Relaxed structures: BiSb3Te6

One point defect at a time was put into BiSb3Te6: Te vacancy (site 2 of 6); Te vacancy (site 4 of 6); Te vacancy (site 6 of 6). The perfect cell has 30 atoms. Its lattice was held, and the atoms relaxed.

A neutral Te vacancy (site 2 of 6) in BiSb3Te6 (Cm), 30-atom cell, relaxed in LDA (CP2K):
29
Lattice="6.4446 3.7208 0.0058 6.4517 -3.733 0.0029 -2.1617 -1.2481 -19.8445" pbc="T T T"
Te 2.142 -1.263 -19.767
Te 6.429 -1.246 -19.764
Te 4.288 2.475 -19.787
Sb 4.29 -0.016 -17.854
Sb 8.583 -0.009 -17.851
Sb 0 0 -17.838
Te 4.287 -2.495 -16.166
Te 6.434 1.227 -16.163
Te 2.142 1.236 -16.119
Te 6.441 -1.259 -13.524
Te 2.137 -1.247 -13.527
Te 4.286 2.475 -13.541
Sb 4.291 -0.014 -11.869
Sb 8.585 -0.01 -11.866
Sb -0.008 -0.005 -11.782
Te 4.246 -2.465 -9.89
Te 6.44 1.177 -9.887
Te 2.181 1.259 -9.892
Sb 6.447 -1.334 -7.958
Sb 2.075 -1.203 -7.961
Sb 4.347 2.51 -7.994
Te 4.29 -0.014 -6.376
Te 8.585 -0.011 -6.373
Te 4.328 -2.508 -3.755
Te 6.443 1.269 -3.752
Te 2.133 1.231 -3.742
Bi 2.154 -1.251 -2.006
Bi 6.445 -1.242 -2.004
Bi 4.306 2.486 -1.985

A neutral Te vacancy (site 4 of 6) in BiSb3Te6 (Cm), 30-atom cell, relaxed in LDA (CP2K):
29
Lattice="6.4446 3.7208 0.0058 6.4517 -3.733 0.0029 -2.1617 -1.2481 -19.8445" pbc="T T T"
Te 2.148 -1.262 -19.753
Te 6.433 -1.242 -19.75
Te 4.287 2.475 -19.727
Sb -0.022 -0.013 -17.804
Sb 4.294 -0.009 -17.785
Sb 8.591 -0.01 -17.782
Te 4.295 -2.529 -16.113
Te 2.162 1.248 -16.121
Te 6.409 1.251 -16.11
Te 2.143 -1.251 -13.502
Te 6.44 -1.251 -13.499
Sb -0.088 -0.051 -11.9
Sb 8.648 -0.054 -11.907
Sb 4.284 0.062 -11.91
Te 4.294 -2.441 -9.99
Te 2.103 1.214 -9.984
Te 6.485 1.206 -9.987
Sb 4.275 2.468 -8.1
Sb 6.442 -1.25 -8.008
Sb 2.145 -1.249 -8.011
Te 4.294 -0.003 -6.354
Te 8.596 -0.013 -6.351
Te -0.003 -0.002 -6.343
Te 4.306 -2.484 -3.698
Te 2.146 1.239 -3.749
Te 6.453 1.238 -3.695
Bi 2.158 -1.244 -1.935
Bi 6.454 -1.242 -1.932
Bi 4.283 2.473 -1.949

A neutral Te vacancy (site 6 of 6) in BiSb3Te6 (Cm), 30-atom cell, relaxed in PBE+D3(BJ) (VASP):
29
Lattice="6.4528 3.7255 -0.0023 6.4534 -3.7266 -0.0012 -2.1455 -1.2387 -19.9307" pbc="T T T"
Te 2.16 -1.239 -19.829
Te 6.46 -1.237 -19.83
Te 4.314 2.491 -19.827
Sb 0.027 0.015 -17.89
Sb 4.295 0.014 -17.865
Sb 8.613 -0.014 -17.866
Te 4.313 -2.482 -16.177
Te 6.461 1.25 -16.178
Te 2.161 1.247 -16.142
Te 2.158 -1.318 -13.565
Te 6.391 -1.199 -13.566
Te 4.347 2.51 -13.617
Sb 8.602 -0.398 -11.872
Sb 0.3 0.173 -11.896
Sb 3.957 0.197 -11.871
Te 4.297 -2.478 -10.009
Te 6.456 1.234 -10.01
Sb 2.15 -1.308 -8.154
Sb 6.396 -1.21 -8.156
Sb 4.382 2.53 -8.123
Te -0.049 -0.029 -6.399
Te 4.378 -0.047 -6.427
Te 8.602 0.088 -6.428
Te 4.304 -2.482 -3.759
Te 2.156 1.245 -3.782
Te 6.456 1.242 -3.761
Bi 2.152 -1.247 -1.981
Bi 6.449 -1.239 -1.982
Bi 4.312 2.49 -1.952

A neutral Te vacancy (site 6 of 6) in BiSb3Te6 (Cm), 30-atom cell, relaxed in LDA (CP2K):
29
Lattice="6.4446 3.7208 0.0058 6.4517 -3.733 0.0029 -2.1617 -1.2481 -19.8445" pbc="T T T"
Te 6.44 -1.257 -19.744
Te -2.151 -1.242 -19.747
Te 2.139 -1.248 -19.747
Sb 0.007 0.004 -17.824
Sb 4.277 0 -17.792
Sb 8.59 -0.029 -17.789
Te 4.294 -2.495 -16.122
Te 2.144 1.238 -16.083
Te 6.438 1.233 -16.119
Te 4.318 2.493 -13.565
Te 2.145 -1.31 -13.519
Te 6.39 -1.221 -13.516
Sb 0.242 0.14 -11.873
Sb 8.583 -0.363 -11.838
Sb 3.984 0.161 -11.841
Te 4.286 -2.486 -9.945
Te 6.441 1.222 -9.942
Sb 2.141 -1.336 -8.092
Sb 6.365 -1.211 -8.089
Sb 4.382 2.53 -8.055
Te -0.042 -0.024 -6.359
Te 4.349 -0.046 -6.383
Te 8.586 0.056 -6.38
Te 4.304 -2.487 -3.719
Te 2.151 1.242 -3.722
Te 6.45 1.238 -3.716
Bi 2.152 -1.255 -1.967
Bi 6.441 -1.242 -1.964
Bi 4.31 2.489 -1.926
